Relaxed structures: NiAuSn8

Biaxial strain was applied to NiAuSn8 in the (001) plane. Positive strain is tensile. Indices refer to the conventional cell of the ordered crystal (C222). The atoms and the rest of the lattice relaxed, so that the only stress is the imposed one.

NiAuSn8 (C222), -2% biaxial strain in the (001) plane, relaxed in LDA:
{"group": "C222", "cell": {"a": 6.21, "b": 11.112, "c": 6.44}, "sites": [["Au", "2c", 0, 0.5, 0.5], ["Ni", "2a", 0, 0, 0], ["Sn", "8l", 0.1515, 0.1287, 0.682], ["Sn", "8l", 0.1757, 0.3759, 0.1574]]}

NiAuSn8 (C222), -1% biaxial strain in the (001) plane, relaxed in LDA:
{"group": "C222", "cell": {"a": 6.273, "b": 11.225, "c": 6.402}, "sites": [["Au", "2c", 0, 0.5, 0.5], ["Ni", "2a", 0, 0, 0], ["Sn", "8l", 0.153, 0.1282, 0.6819], ["Sn", "8l", 0.1773, 0.376, 0.1574]]}

NiAuSn8 (C222), +1% biaxial strain in the (001) plane, relaxed in LDA:
{"group": "C222", "cell": {"a": 6.4, "b": 11.452, "c": 6.324}, "sites": [["Au", "2c", 0, 0.5, 0.5], ["Ni", "2a", 0, 0, 0], ["Sn", "8l", 0.1558, 0.1272, 0.6816], ["Sn", "8l", 0.1807, 0.376, 0.1573]]}

NiAuSn8 (C222), +2% biaxial strain in the (001) plane, relaxed in LDA:
{"group": "C222", "cell": {"a": 6.463, "b": 11.566, "c": 6.273}, "sites": [["Au", "2c", 0, 0.5, 0.5], ["Ni", "2a", 0, 0, 0], ["Sn", "8l", 0.1575, 0.1269, 0.6813], ["Sn", "8l", 0.1828, 0.3757, 0.1573]]}

NiAuSn8 (C222), +2% biaxial strain in the (001) plane, other dimensions held, relaxed in LDA:
{"group": "C222", "cell": {"a": 6.463, "b": 11.566, "c": 6.365}, "sites": [["Au", "2c", 0, 0.5, 0.5], ["Ni", "2a", 0, 0, 0], ["Sn", "8l", 0.1567, 0.126, 0.6818], ["Sn", "8l", 0.182, 0.3767, 0.157]]}
